Relaxed structures: BaMg2Zn2Ge2

Films of BaMg2Zn2Ge2 with (11-20) faces were cut to different thicknesses. Each has the bulk's composition, and bare surfaces. Indices refer to the conventional cell of the ordered crystal (R-3m). The in-plane lattice was held at the bulk's, and all atoms relaxed.

BaMg2Zn2Ge2 (R-3m), relaxed in PBEsol:
{"group": "R-3m", "cell": {"a": 4.468, "c": 25.86}, "sites": [["Ba", "3a", 0, 0, 0], ["Ge", "6c", 0, 0, 0.2497], ["Mg", "6c", 0, 0, 0.1398], ["Zn", "6c", 0, 0, 0.4459]]}

The (11-20) surface of BaMg2Zn2Ge2 (R-3m), 4.5 Å film, relaxed in r2SCAN:
14
Lattice="9.1427 0.0351 0 -2.2258 7.4371 0 0 0 15.2342" pbc="T T F"
Mg 4.485 2.54 6.28
Mg 2.432 4.932 6.28
Zn 3.296 0.024 6.44
Zn 3.621 7.448 6.44
Ge 1.817 2.18 6.75
Ba -1.113 3.719 6.726
Ge 5.1 5.292 6.75
Ba 0 0 8.508
Ge 6.212 1.574 8.485
Ge 0.704 5.898 8.485
Zn 2.183 3.742 8.794
Zn 4.734 3.73 8.794
Mg 3.545 1.214 8.954
Mg 3.372 6.259 8.954

The (11-20) surface of BaMg2Zn2Ge2 (R-3m), 4.5 Å film, relaxed in PBEsol:
14
Lattice="8.9978 0 0 -2.219 7.4145 0 0 0 15.2342" pbc="T T F"
Mg 4.415 2.51 6.267
Mg 2.364 4.905 6.267
Zn 3.226 0.005 6.459
Zn 3.553 7.409 6.459
Ge 1.746 2.15 6.744
Ba -1.109 3.707 6.726
Ge 5.032 5.265 6.744
Ba 0 0 8.508
Ge 6.142 1.558 8.491
Ge 0.637 5.857 8.491
Zn 2.117 3.713 8.775
Zn 4.662 3.702 8.775
Mg 3.474 1.197 8.968
Mg 3.305 6.217 8.968

The (11-20) surface of BaMg2Zn2Ge2 (R-3m), 6.7 Å film, relaxed in r2SCAN:
21
Lattice="9.1427 0.0351 0 -2.2258 7.4371 0 0 0 17.4684" pbc="T T F"
Zn 5.882 0.154 6.31
Mg 4.505 2.629 6.313
Ba -1.113 3.719 6.326
Mg 2.412 4.843 6.313
Zn 1.034 7.318 6.31
Ge 1.825 2.08 6.523
Ge 5.092 5.392 6.523
Ba 0 0 8.734
Mg 3.406 1.213 8.734
Ge 6.186 1.718 8.734
Zn 1.6 3.337 8.734
Zn 5.317 4.135 8.734
Ge 0.73 5.755 8.734
Mg 3.511 6.259 8.734
Ge 1.825 2.08 10.945
Ge 5.092 5.392 10.945
Ba -1.113 3.719 11.142
Zn 5.882 0.154 11.158
Mg 4.505 2.629 11.156
Mg 2.412 4.843 11.156
Zn 1.034 7.318 11.158

The (11-20) surface of BaMg2Zn2Ge2 (R-3m), 6.7 Å film, relaxed in PBEsol:
21
Lattice="8.9978 0 0 -2.219 7.4145 0 0 0 17.4684" pbc="T T F"
Mg 4.43 2.605 6.3
Mg 2.349 4.809 6.3
Zn 5.813 0.155 6.383
Ba -1.109 3.707 6.378
Zn 0.966 7.259 6.383
Ge 1.753 2.036 6.531
Ge 5.026 5.378 6.531
Ba 0 0 8.734
Mg 3.369 1.233 8.734
Ge 6.137 1.694 8.734
Zn 1.561 3.329 8.734
Zn 5.218 4.086 8.734
Ge 0.642 5.72 8.734
Mg 3.41 6.181 8.734
Ge 1.753 2.036 10.937
Ge 5.026 5.378 10.937
Zn 5.813 0.155 11.086
Ba -1.109 3.707 11.091
Zn 0.966 7.259 11.086
Mg 4.43 2.605 11.168
Mg 2.349 4.809 11.168

The (11-20) surface of BaMg2Zn2Ge2 (R-3m), 8.9 Å film, relaxed in r2SCAN:
28
Lattice="9.1427 0.0351 0 -2.2258 7.4371 0 0 0 19.7025" pbc="T T F"
Zn 5.9 0.204 6.118
Zn 1.017 7.269 6.118
Mg 4.534 2.627 6.282
Ba -1.113 3.719 6.315
Mg 2.383 4.846 6.282
Ge 1.857 2.055 6.513
Ge 5.06 5.417 6.513
Ba 0 0 8.481
Mg 3.423 1.088 8.697
Ge 6.163 1.816 8.724
Zn 1.549 3.234 8.73
Zn 5.368 4.238 8.73
Ge 0.754 5.657 8.724
Mg 3.494 6.385 8.697
Zn 6.481 0.519 10.973
Ge 1.867 1.938 10.979
Mg 4.607 2.666 11.005
Mg 2.31 4.806 11.005
Ge 5.05 5.534 10.979
Zn 0.436 6.953 10.973
Ba -1.113 3.719 11.222
Ge 6.173 1.699 13.189
Ge 0.744 5.773 13.189
Ba 0 0 13.388
Mg 3.496 1.127 13.42
Mg 3.421 6.345 13.42
Zn 2.13 3.55 13.584
Zn 4.787 3.922 13.584

The (11-20) surface of BaMg2Zn2Ge2 (R-3m), 8.9 Å film, relaxed in PBEsol:
28
Lattice="8.9978 0 0 -2.219 7.4145 0 0 0 19.7025" pbc="T T F"
Zn 5.809 0.191 6.261
Mg 4.446 2.615 6.311
Mg 2.333 4.8 6.311
Zn 0.97 7.223 6.261
Ba -1.109 3.707 6.394
Ge 1.779 2.01 6.54
Ge 5 5.404 6.54
Ba 0 0 8.53
Mg 3.374 1.091 8.727
Ge 6.118 1.792 8.697
Zn 1.481 3.209 8.749
Zn 5.298 4.206 8.749
Ge 0.661 5.622 8.697
Mg 3.405 6.324 8.727
Zn 6.407 0.499 10.954
Ge 1.771 1.915 11.005
Mg 4.514 2.617 10.976
Mg 2.265 4.798 10.976
Ge 5.008 5.499 11.005
Zn 0.371 6.916 10.954
Ba -1.109 3.707 11.172
Ge 6.109 1.697 13.162
Ge 0.67 5.718 13.162
Ba 0 0 13.308
Mg 3.442 1.092 13.391
Zn 2.079 3.516 13.442
Zn 4.7 3.899 13.442
Mg 3.337 6.322 13.391

The (11-20) surface of BaMg2Zn2Ge2 (R-3m), 11.2 Å film, relaxed in r2SCAN:
35
Lattice="9.1427 0.0351 0 -2.2258 7.4371 0 0 0 21.9367" pbc="T T F"
Zn 5.88 0.216 6.281
Mg 4.509 2.642 6.289
Ba -1.113 3.719 6.333
Mg 2.408 4.83 6.289
Zn 1.037 7.256 6.281
Ge 1.844 2.026 6.517
Ge 5.073 5.446 6.517
Ba 0 0 8.585
Mg 3.491 1.139 8.701
Ge 6.205 1.818 8.691
Zn 1.576 3.235 8.702
Zn 5.34 4.237 8.702
Ge 0.712 5.655 8.691
Mg 3.426 6.334 8.701
Zn 5.923 0.414 10.968
Ge 1.868 1.94 10.968
Mg 4.581 2.742 10.968
Ba -1.113 3.719 10.968
Mg 2.336 4.73 10.968
Ge 5.049 5.532 10.968
Zn 0.994 7.058 10.968
Mg 3.491 1.139 13.236
Ge 6.205 1.818 13.246
Zn 1.576 3.235 13.235
Zn 5.34 4.237 13.235
Ge 0.712 5.655 13.246
Mg 3.426 6.334 13.236
Ba 0 0 13.352
Ge 1.844 2.026 15.42
Ge 5.073 5.446 15.42
Mg 4.509 2.642 15.648
Ba -1.113 3.719 15.603
Mg 2.408 4.83 15.648
Zn 5.88 0.216 15.655
Zn 1.037 7.256 15.655

The (11-20) surface of BaMg2Zn2Ge2 (R-3m), 11.2 Å film, relaxed in PBEsol:
35
Lattice="8.9978 0 0 -2.219 7.4145 0 0 0 21.9367" pbc="T T F"
Mg 4.428 2.621 6.301
Mg 2.351 4.794 6.301
Zn 5.811 0.21 6.36
Ba -1.109 3.707 6.396
Zn 0.968 7.205 6.36
Ge 1.76 1.983 6.526
Ge 5.019 5.431 6.526
Ba 0 0 8.635
Mg 3.427 1.136 8.724
Ge 6.14 1.787 8.696
Zn 1.522 3.213 8.706
Zn 5.257 4.201 8.706
Ge 0.639 5.628 8.696
Mg 3.352 6.278 8.724
Zn 5.881 0.407 10.968
Ge 1.783 1.903 10.968
Mg 4.504 2.724 10.968
Ba -1.109 3.707 10.968
Mg 2.275 4.69 10.968
Ge 4.996 5.512 10.968
Zn 0.898 7.008 10.968
Mg 3.427 1.136 13.213
Ge 6.14 1.787 13.241
Zn 1.522 3.213 13.23
Zn 5.257 4.201 13.23
Ge 0.639 5.628 13.241
Mg 3.352 6.278 13.213
Ba 0 0 13.302
Ge 1.76 1.983 15.411
Ge 5.019 5.431 15.411
Ba -1.109 3.707 15.541
Zn 5.811 0.21 15.577
Mg 4.428 2.621 15.636
Mg 2.351 4.794 15.636
Zn 0.968 7.205 15.577
